Relaxed structures: LiYCu2P2

Films of LiYCu2P2 with (10-10) faces were cut to different thicknesses. Each has the bulk's composition, and bare surfaces. The in-plane lattice was held at the bulk's, and all atoms relaxed.

LiYCu2P2 (P-3m1), relaxed in r2SCAN+rVV10:
{"group": "P-3m1", "cell": {"a": 3.953, "c": 6.564}, "sites": [["Cu", "2d", "1/3", "2/3", 0.1672], ["Li", "1a", 0, 0, 0], ["P", "2d", "1/3", "2/3", 0.7636], ["Y", "1b", 0, 0, 0.5]]}

The (10-10) surface of LiYCu2P2 (P-3m1), 3.4 Å film, relaxed in r2SCAN:
6
Lattice="3.963 0 0 0 6.6057 0 0 0 15.2721" pbc="T T F"
Cu 0 0.663 6.525
P 0 5.013 6.717
Li 1.982 0 7.636
Y 1.982 3.303 7.636
P 0 1.593 8.555
Cu 0 5.942 8.747

The (10-10) surface of LiYCu2P2 (P-3m1), 3.4 Å film, relaxed in PBEsol:
6
Lattice="3.9356 0 0 0 6.4742 0 0 0 15.2721" pbc="T T F"
Cu 0 0.711 6.525
P 0 4.929 6.679
Li 1.968 0 7.636
Y 1.968 3.237 7.636
P 0 1.545 8.593
Cu 0 5.764 8.747

The (10-10) surface of LiYCu2P2 (P-3m1), 3.4 Å film, relaxed in r2SCAN+rVV10:
6
Lattice="3.9533 0 0 0 6.5634 0 0 0 15.2721" pbc="T T F"
Cu 0 0.681 6.529
P 0 4.987 6.699
Li 1.977 0 7.636
Y 1.977 3.282 7.636
P 0 1.576 8.574
Cu 0 5.882 8.743

The (10-10) surface of LiYCu2P2 (P-3m1), 6.8 Å film, relaxed in r2SCAN:
12
Lattice="3.963 0 0 0 6.6057 0 0 0 18.6803" pbc="T T F"
P 0 5.026 6.575
Cu 0 0.624 6.697
Li 1.982 6.301 7.546
Y 1.982 3.392 7.655
P 0 1.604 8.658
Cu 0 5.525 8.908
Cu 1.982 1.081 9.772
P 1.982 5.002 10.022
Y 0 3.214 11.025
Li 0 0.305 11.135
Cu 1.982 5.982 11.983
P 1.982 1.579 12.105

The (10-10) surface of LiYCu2P2 (P-3m1), 6.8 Å film, relaxed in PBEsol:
12
Lattice="3.9356 0 0 0 6.4742 0 0 0 18.6803" pbc="T T F"
P 0 4.945 6.584
Cu 0 0.682 6.659
Li 1.968 6.22 7.532
Y 1.968 3.311 7.674
P 0 1.56 8.676
Cu 0 5.461 8.898
Cu 1.968 1.013 9.782
P 1.968 4.915 10.004
Y 0 3.163 11.006
Li 0 0.254 11.148
Cu 1.968 5.792 12.021
P 1.968 1.53 12.096

The (10-10) surface of LiYCu2P2 (P-3m1), 6.8 Å film, relaxed in r2SCAN+rVV10:
12
Lattice="3.9533 0 0 0 6.5634 0 0 0 18.6803" pbc="T T F"
P 0 5.002 6.575
Cu 0 0.645 6.685
Li 1.977 6.274 7.53
Y 1.977 3.366 7.657
P 0 1.589 8.665
Cu 0 5.518 8.906
Cu 1.977 1.046 9.774
P 1.977 4.975 10.015
Y 0 3.198 11.023
Li 0 0.29 11.15
Cu 1.977 5.918 11.995
P 1.977 1.561 12.105

The (10-10) surface of LiYCu2P2 (P-3m1), 10.2 Å film, relaxed in r2SCAN:
18
Lattice="3.963 0 0 0 6.6057 0 0 0 22.0885" pbc="T T F"
P 0 5.062 6.504
Cu 0 0.645 6.751
Y 1.982 3.419 7.613
Li 1.982 6.308 7.555
P 0 1.686 8.677
Cu 0 5.431 8.822
Cu 1.982 1.109 9.781
P 1.982 5.091 9.981
Li 0 0 11.044
Y 0 3.303 11.044
P 1.982 1.514 12.107
Cu 1.982 5.497 12.307
Cu 0 1.174 13.267
P 0 4.92 13.411
Li 1.982 0.298 14.533
Y 1.982 3.187 14.476
Cu 0 5.961 15.338
P 0 1.544 15.585

The (10-10) surface of LiYCu2P2 (P-3m1), 10.2 Å film, relaxed in PBEsol:
18
Lattice="3.9356 0 0 0 6.4742 0 0 0 22.0885" pbc="T T F"
P 0 4.978 6.525
Cu 0 0.701 6.71
Li 1.968 6.234 7.552
Y 1.968 3.35 7.655
P 0 1.638 8.695
Cu 0 5.396 8.829
Cu 1.968 1.065 9.791
P 1.968 4.996 9.986
Li 0 0 11.044
Y 0 3.237 11.044
P 1.968 1.478 12.102
Cu 1.968 5.409 12.298
Cu 0 1.078 13.259
P 0 4.837 13.394
Y 1.968 3.124 14.433
Li 1.968 0.24 14.537
Cu 0 5.773 15.379
P 0 1.496 15.563

The (10-10) surface of LiYCu2P2 (P-3m1), 10.2 Å film, relaxed in r2SCAN+rVV10:
18
Lattice="3.9533 0 0 0 6.5634 0 0 0 22.0885" pbc="T T F"
P 0 5.035 6.508
Cu 0 0.664 6.737
Li 1.977 6.283 7.544
Y 1.977 3.397 7.623
P 0 1.665 8.684
Cu 0 5.432 8.825
Cu 1.977 1.084 9.784
P 1.977 5.06 9.982
Li 0 0 11.044
Y 0 3.282 11.044
P 1.977 1.504 12.106
Cu 1.977 5.48 12.304
Cu 0 1.132 13.264
P 0 4.898 13.404
Li 1.977 0.28 14.544
Y 1.977 3.167 14.465
Cu 0 5.899 15.352
P 0 1.528 15.58

The (10-10) surface of LiYCu2P2 (P-3m1), 13.6 Å film, relaxed in r2SCAN:
24
Lattice="3.963 0 0 0 6.6057 0 0 0 25.4967" pbc="T T F"
P 0 5.084 6.475
Cu 0 0.662 6.753
Y 1.982 3.437 7.584
Li 1.982 6.329 7.556
P 0 1.716 8.676
Cu 0 5.423 8.792
Cu 1.982 1.144 9.786
P 1.982 5.108 9.941
Li 0 0.021 11.003
Y 0 3.337 11.046
P 1.982 1.564 12.113
Cu 1.982 5.508 12.237
Cu 0 1.098 13.259
P 0 5.042 13.383
Y 1.982 3.269 14.451
Li 1.982 6.585 14.494
P 0 1.498 15.556
Cu 0 5.462 15.711
Cu 1.982 1.183 16.705
P 1.982 4.89 16.821
Li 0 0.277 17.941
Y 0 3.169 17.913
Cu 1.982 5.943 18.744
P 1.982 1.522 19.021

The (10-10) surface of LiYCu2P2 (P-3m1), 13.6 Å film, relaxed in PBEsol:
24
Lattice="3.9356 0 0 0 6.4742 0 0 0 25.4967" pbc="T T F"
P 0 4.998 6.513
Cu 0 0.718 6.718
Y 1.968 3.368 7.643
Li 1.968 6.254 7.556
P 0 1.658 8.704
Cu 0 5.411 8.818
Cu 1.968 1.081 9.809
P 1.968 5.006 9.955
Li 0 0.015 11.044
Y 0 3.27 11.05
P 1.968 1.529 12.117
Cu 1.968 5.396 12.233
Cu 0 1.078 13.264
P 0 4.945 13.379
Y 1.968 3.204 14.446
Li 1.968 6.459 14.453
P 0 1.468 15.542
Cu 0 5.393 15.688
Cu 1.968 1.063 16.679
P 1.968 4.817 16.793
Li 0 0.22 17.941
Y 0 3.106 17.853
Cu 1.968 5.756 18.778
P 1.968 1.476 18.983

The (10-10) surface of LiYCu2P2 (P-3m1), 13.6 Å film, relaxed in r2SCAN+rVV10:
24
Lattice="3.9533 0 0 0 6.5634 0 0 0 25.4967" pbc="T T F"
P 0 5.057 6.486
Cu 0 0.683 6.74
Li 1.977 6.302 7.54
Y 1.977 3.415 7.601
P 0 1.692 8.686
Cu 0 5.438 8.802
Cu 1.977 1.107 9.792
P 1.977 5.074 9.945
Li 0 0.018 11.023
Y 0 3.315 11.045
P 1.977 1.552 12.115
Cu 1.977 5.473 12.236
Cu 0 1.09 13.261
P 0 5.011 13.382
Y 1.977 3.248 14.452
Li 1.977 6.546 14.474
P 0 1.489 15.552
Cu 0 5.456 15.704
Cu 1.977 1.125 16.695
P 1.977 4.872 16.81
Y 0 3.148 17.895
Li 0 0.261 17.957
Cu 1.977 5.881 18.757
P 1.977 1.506 19.011
